Relaxed structures: MoS2

The amount of I in MoS2 was varied, by putting it in place of one S atom in cells of 24 and 6 atoms. In each cell the atoms and the lattice relaxed.

MoS2 (P63/mmc), relaxed in PBE+D3(BJ) (GPAW):
{"group": "P6_3/mmc", "cell": {"a": 3.148, "c": 12.066}, "sites": [["Mo", "2c", "1/3", "2/3", 0.25], ["S", "4f", "1/3", "2/3", 0.6202]]}

MoS2 (P63/mmc), relaxed in optB88-vdW (SIESTA):
{"group": "P6_3/mmc", "cell": {"a": 3.203, "c": 12.456}, "sites": [["Mo", "2c", "1/3", "2/3", 0.25], ["S", "4f", "1/3", "2/3", 0.6232]]}

I substituting for S in MoS2 (P63/mmc), 6.25% I, relaxed in PBE+D3(BJ) (GPAW):
{"group": "P3m1", "cell": {"a": 6.328, "c": 12.346}, "sites": [["I", "1a", 0, 0, 0.9089], ["Mo", "1a", 0, 0, 0.254], ["Mo", "1c", "2/3", "1/3", 0.7421], ["Mo", "3d", 0.1703, 0.3405, 0.7413], ["Mo", "3d", 0.5002, 0.0004, 0.2549], ["S", "1a", 0, 0, 0.6195], ["S", "1c", "2/3", "1/3", 0.1275], ["S", "1c", "2/3", "1/3", 0.3814], ["S", "3d", 0.0008, 0.5004, 0.6144], ["S", "3d", 0.1663, 0.3326, 0.3812], ["S", "3d", 0.1678, 0.3356, 0.1283], ["S", "3d", 0.5, 0.0001, 0.8687]]}

I substituting for S in MoS2 (P63/mmc), 6.25% I, relaxed in optB88-vdW (SIESTA):
{"group": "P3m1", "cell": {"a": 6.443, "c": 12.785}, "sites": [["I", "1a", 0, 0, 0.9068], ["Mo", "1a", 0, 0, 0.2552], ["Mo", "1c", "2/3", "1/3", 0.7407], ["Mo", "3d", 0.1707, 0.3414, 0.7402], ["Mo", "3d", 0.5002, 0.0004, 0.2559], ["S", "1a", 0, 0, 0.6226], ["S", "1c", "2/3", "1/3", 0.132], ["S", "1c", "2/3", "1/3", 0.3791], ["S", "3d", 0.0001, 0.5, 0.8636], ["S", "3d", 0.001, 0.5005, 0.6164], ["S", "3d", 0.1663, 0.3327, 0.3789], ["S", "3d", 0.1676, 0.3353, 0.1328]]}

I substituting for S in MoS2 (P63/mmc), 25% I, relaxed in PBE+D3(BJ) (GPAW):
6
Lattice="1.611 2.7903 0 1.611 -2.7903 0 0 0 -12.7519" pbc="T T T"
I 1.611 -0.93 -11.388
Mo 1.611 0.93 -9.243
S 1.611 -0.93 -7.741
S 1.611 0.93 -4.84
Mo 1.611 -0.93 -3.293
S 1.611 0.93 -1.75

I substituting for S in MoS2 (P63/mmc), 25% I, relaxed in optB88-vdW (SIESTA):
6
Lattice="1.6441 2.8477 0 1.6441 -2.8477 0 0 0 -13.1322" pbc="T T T"
I 1.644 -0.949 -11.691
Mo 1.644 0.949 -9.507
S 1.644 -0.949 -7.998
S 1.644 0.949 -4.956
Mo 1.644 -0.949 -3.399
S 1.644 0.949 -1.845
